Relaxed structures: LaCN2F

In LaCN2F, every La atom was replaced by Sc, Y or Lu. Each began in the structure of LaCN2F, and the atoms and the lattice relaxed within its symmetry.

ScCN2F (Cmcm), relaxed in r2SCAN (VASP):
{"group": "Cmcm", "cell": {"a": 3.157, "b": 9.114, "c": 7.346}, "sites": [["C", "4a", 0, 0, 0], ["F", "4c", 0, 0.3711, 0.25], ["N", "8f", 0, 0.1241, 0.0636], ["Sc", "4c", 0, 0.2765, 0.75]]}

ScCN2F (Cmcm), relaxed in LDA (GPAW):
{"group": "Cmcm", "cell": {"a": 3.106, "b": 8.894, "c": 7.05}, "sites": [["C", "4a", 0, 0, 0], ["F", "4c", 0, 0.38, 0.25], ["N", "8f", 0, 0.1284, 0.061], ["Sc", "4c", 0, 0.2684, 0.75]]}

YCN2F (Cmcm), relaxed in PBEsol (VASP):
{"group": "Cmcm", "cell": {"a": 3.461, "b": 9.051, "c": 7.36}, "sites": [["C", "4a", 0, 0, 0], ["F", "4c", 0, 0.3895, 0.25], ["N", "8f", 0, 0.1284, 0.0547], ["Y", "4c", 0, 0.2678, 0.75]]}

YCN2F (Cmcm), relaxed in LDA (GPAW):
{"group": "Cmcm", "cell": {"a": 3.41, "b": 8.877, "c": 7.25}, "sites": [["C", "4a", 0, 0, 0], ["F", "4c", 0, 0.3949, 0.25], ["N", "8f", 0, 0.13, 0.0547], ["Y", "4c", 0, 0.2663, 0.75]]}

LuCN2F (Cmcm), relaxed in PBEsol (VASP):
{"group": "Cmcm", "cell": {"a": 3.375, "b": 9.041, "c": 7.262}, "sites": [["C", "4a", 0, 0, 0], ["F", "4c", 0, 0.388, 0.25], ["Lu", "4c", 0, 0.2685, 0.75], ["N", "8f", 0, 0.1285, 0.0556]]}

LuCN2F (Cmcm), relaxed in LDA (GPAW):
{"group": "Cmcm", "cell": {"a": 3.324, "b": 8.884, "c": 7.143}, "sites": [["C", "4a", 0, 0, 0], ["F", "4c", 0, 0.3931, 0.25], ["Lu", "4c", 0, 0.2669, 0.75], ["N", "8f", 0, 0.1299, 0.0555]]}

LuCN2F (Cmcm), held on the lattice of LaCN2F, relaxed in r2SCAN (VASP):
{"group": "Cmcm", "cell": {"a": 3.87, "b": 8.733, "c": 7.833}, "sites": [["C", "4a", 0, 0, 0], ["F", "4c", 0, 0.3895, 0.25], ["Lu", "4c", 0, 0.2668, 0.75], ["N", "8f", 0, 0.1317, 0.0569]]}

LuCN2F (Cmcm), held on the lattice of LaCN2F, relaxed in PBEsol (VASP):
{"group": "Cmcm", "cell": {"a": 3.832, "b": 8.684, "c": 7.757}, "sites": [["C", "4a", 0, 0, 0], ["F", "4c", 0, 0.3917, 0.25], ["Lu", "4c", 0, 0.2669, 0.75], ["N", "8f", 0, 0.133, 0.0577]]}

LuCN2F (Cmcm), held on the lattice of LaCN2F, relaxed in LDA (GPAW):
{"group": "Cmcm", "cell": {"a": 3.796, "b": 8.573, "c": 7.664}, "sites": [["C", "4a", 0, 0, 0], ["F", "4c", 0, 0.3947, 0.25], ["Lu", "4c", 0, 0.2674, 0.75], ["N", "8f", 0, 0.1338, 0.058]]}
